Crystal record: Nb2MoAl12 (Cm)

This crystal was modelled from MoAl4 (Cm) by replacing 66.7% of the Mo by Nb in an ordered pattern.

How was it computed?
Structure relaxed by r2SCAN in the program VASP. Relaxed separately: PBEsol (GPAW) and the machine-learned potential SevenNet-l3i5.

Computing times, on virtual CPUs of a shared Intel Xeon server
Method | k-points | One run
r2SCAN (VASP) | 7×7×7 | not given
r2SCAN (GPAW) | 7×7×7 | 9.1 min on 8 CPUs
PBEsol (GPAW) | 7×7×7 | 3.5 min on 8 CPUs
SevenNet-l3i5 | n/a | 1.3 s on 1 CPU
One run is the wall time to compute the 15-atom cell from scratch, at fixed geometry with those k-points, plus any analysis of its bands, orbitals and charges, which differs between methods.

The density of states is a broadened average over interpolated bands, and can be 20% or more from the value at the Fermi level itself.

Where are the atoms?
The crystal is monoclinic (Cm). Its primitive cell in POSCAR format:
Nb2MoAl12
1.0
2.6556 -8.9756 0.0129
2.6556 8.9756 0.0129
-0.8885 0 5.1783
Al Mo Nb
12 1 2
Direct
0.4817 0.4817 0.8349
0.8439 0.8439 0.4696
0.0576 0.2941 0.7744
0.2941 0.0576 0.7744
0.0477 0.5109 0.4164
0.5109 0.0477 0.4164
0.9458 0.6956 0.1884
0.6956 0.9458 0.1884
0.257 0.4087 0.2951
0.4087 0.257 0.2951
0.2156 0.7132 0.9232
0.7132 0.2156 0.9232
0.9946 0.9946 0.9904
0.7988 0.5282 0.6654
0.5282 0.7988 0.6654

What does the calculation predict?
Property | Method and value
Formation energy (eV/atom) | r2SCAN gives −0.219, PBEsol gives −0.204, SevenNet-l3i5 gives −0.282
Volume per atom (Å³) | r2SCAN gives 16.47, PBEsol gives 16.50, SevenNet-l3i5 gives 16.65
Density of states within 0.4 eV of E_F (states/eV per atom) | r2SCAN gives 0.42, PBEsol gives 0.46

It has no band gap in r2SCAN, and the states at the Fermi level are mainly Nb d and Mo d.

What is known of its stability?
At 0 K, SevenNet-l3i5 finds it unstable against strain. Its r2SCAN energy of mixing from MoAl4 and NbAl4 in the Cm structure is +7 meV/atom.